Magnetic moments of SrGeVO4 (Pnma)

The starting structure is that of CaCoGeO4 (Pnma), with Co replaced by V, and Ca replaced by Sr.

Method
VASP relaxed the atoms and the lattice in PBE+U, with PBE PAW potentials (O, V_pv, Ge_d, Sr_sv), a 520 eV cutoff, Gaussian smearing of 0.05 eV, U = 3.25 eV on V d and 2×3×5 k-points along the computed cell's own vectors. r2SCAN was run once at that geometry, with no U, from the same starting spins. The spins are collinear and spin–orbit coupling is left out, so no moment has an orbital part. An atom's moment is the part within a sphere round it, so the atoms' moments needn't add up to the cell's. In a test, such moments on V to Ni lay typically 0.2 to 0.4 μB from measured ordered moments. In a test, a search of spin orders like the one below ended with antiparallel spins for three in four known antiferromagnets, and with parallel ones for seven in eight ferromagnets.

Computing times, on virtual CPUs of a shared Intel Xeon server
Method | k-points | Work | Runs | Total CPU time
PBE+U (VASP) | 2×3×5 | 1 cell of 28 atoms, relaxed | 6 | 3.8 h
r2SCAN (VASP) | 2×3×5 | 1 cell of 28 atoms, fixed geometry | 1 | 1.7 h
A total includes any relaxation, mostly from another method's geometry, and further runs for band edges, spin states, other properties or references, whose cells and meshes can differ.

The PBE+U formation energy is against the pure elements, each relaxed by the same method but with no U on V. It includes the fitted corrections of Wang et al. (2021) that the Materials Project uses: −0.687 eV for each O and −1.700 eV for each V. In a test on known compounds, such values lay typically 0.05 eV per atom from measured enthalpies, and over 0.18 in one case of ten. It doesn't show whether the crystal is stable against other compounds.

Structure
The crystal is orthorhombic (Pnma). Its 28-atom cell in POSCAR format:
SrGeVO4
1.0
11.962 0 0
0 6.7731 0
0 0 5.1618
O V Ge Sr
16 4 4 4
Direct
0.0743 0.75 0.2352
0.9257 0.25 0.7648
0.4257 0.25 0.7352
0.5743 0.75 0.2648
0.1419 0.5409 0.7254
0.8581 0.4591 0.2746
0.3581 0.4591 0.2254
0.8581 0.0409 0.2746
0.6419 0.5409 0.7746
0.1419 0.9591 0.7254
0.6419 0.9591 0.7746
0.3581 0.0409 0.2254
0.4447 0.75 0.7451
0.5553 0.25 0.2549
0.0553 0.25 0.2451
0.9447 0.75 0.7549
0.5 0.5 0.5
0 0.5 0
0.5 0 0.5
0 0 0
0.0754 0.75 0.5785
0.9246 0.25 0.4215
0.4246 0.25 0.0785
0.5754 0.75 0.9215
0.2743 0.75 0.018
0.7257 0.25 0.982
0.2257 0.25 0.518
0.7743 0.75 0.482

Spin moments in μB, in the same order of atoms:
PBE+U: 0.00 0.00 0.00 0.00 0.00 0.00 0.00 0.00 0.00 0.00 0.00 0.00 0.00 0.00 0.00 0.00 2.70 −2.70 −2.70 2.70 0.00 0.00 0.00 0.00 0.00 0.00 0.00 0.00
r2SCAN: 0.00 0.00 0.00 0.00 0.00 0.00 0.00 0.00 0.00 0.00 0.00 0.00 0.00 0.00 0.00 0.00 2.62 −2.62 −2.62 2.62 0.00 0.00 0.00 0.00 0.00 0.00 0.00 0.00

Results
Net spin moment of the 28-atom cell: PBE+U gives 0.00 μB, r2SCAN gives 0.00 μB
Formation energy: PBE+U gives −2.564 eV/atom
Volume: PBE+U gives 14.94 Å³ per atom

In PBE+U the state given has antiparallel spins that cancel, and a gap at the computed k-points. Its spins started with sizes of 3 μB on V. The crystal was first relaxed from a start with parallel spins, and two other patterns of signs were then tried at that geometry. The lower lay 10 meV per atom of V below the first state, so it was relaxed in its turn and is the one given. The first had parallel spins, with a net moment of 12.00 μB for this cell. So small a difference leaves the true order open. The relaxation kept the symmetry of the atoms and their starting spins. Any distortions of under 0.02 Å were then averaged out.